Computed properties of NdSb2O4Cl (P4/mmm)

This crystal was built from NdBi2O4Cl (P4/mmm) by replacing Bi by Sb.

How was it computed?
We optimised the atoms and lattice with plane-wave PBEsol in VASP, keeping the symmetry. We then ran PBEsol+SOC (VASP) on the result.

Computing times, on virtual CPUs of a shared Intel Xeon server
Method | k-points | One run
PBEsol (VASP) | 9×9×4 | 82 s on 6 CPUs
PBEsol+SOC (VASP) | 9×9×4 | 11 min on 4 CPUs
r2SCAN (VASP) | 9×9×4 | 10 min on 16 CPUs
HSE06 (VASP) | 8×8×4 | 23 min on 16 CPUs
sX-LDA (VASP) | 5×5×2 | 15 min on 16 CPUs
One run is the wall time to compute the 8-atom cell from scratch, at fixed geometry with those k-points, plus any analysis of its bands, orbitals and charges, which differs between methods. HSE06 (VASP) takes its exact exchange from every second k-point along each axis.

PBEsol often misses the gap of magnetic compounds like this one. PBEsol: Without U the 4f levels lie too near the Fermi level. PBEsol+SOC: Without U the 4f levels lie too near the Fermi level; the spins' axis needn't be the easy one; such a functional's orbital moments tend to be too small, by 30 to 50% in metallic Fe and Co and several times over in CoO; the orbital moments and any gap depend on which of an open shell's states the run finds, which needn't be the lowest. The spins were started parallel, and another order may lie lower.

Where are the atoms?
The crystal is tetragonal (P4/mmm). Its primitive cell in JSON:
{"lattice_angstrom": [[3.8031, 0.0, 0.0], [0.0, 3.8031, 0.0], [0.0, 0.0, 8.6681]], "species": ["O", "O", "O", "O", "Cl", "Nd", "Sb", "Sb"], "fractional": [[0.0, 0.5, 0.1688], [0.0, 0.5, 0.8312], [0.5, 0.0, 0.1688], [0.5, 0.0, 0.8312], [0.0, 0.0, 0.5], [0.0, 0.0, 0.0], [0.5, 0.5, 0.2884], [0.5, 0.5, 0.7116]]}

What is known of its stability?
At 0 K, the machine-learned potential MACE-MPA-0 finds no imaginary vibration in a supercell of 32 atoms.

What does the calculation predict?
Method | Formation energy (eV/atom) | Spin moment per atom (μB) | Volume per atom (Å³)
PBEsol | −2.065 | 0.37 | 15.67
PBEsol+SOC | n/a | 0.36 | n/a

It has no band gap in PBEsol, and the states at the Fermi level are mainly Nd f. r2SCAN in the program VASP disagrees on the band gap, giving 0.75 eV. BEEF-vdW typically makes a semiconductor's gap 0.9 eV too narrow. BEEF-vdW in the program VASP disagrees on the band gap, giving 0.36 eV.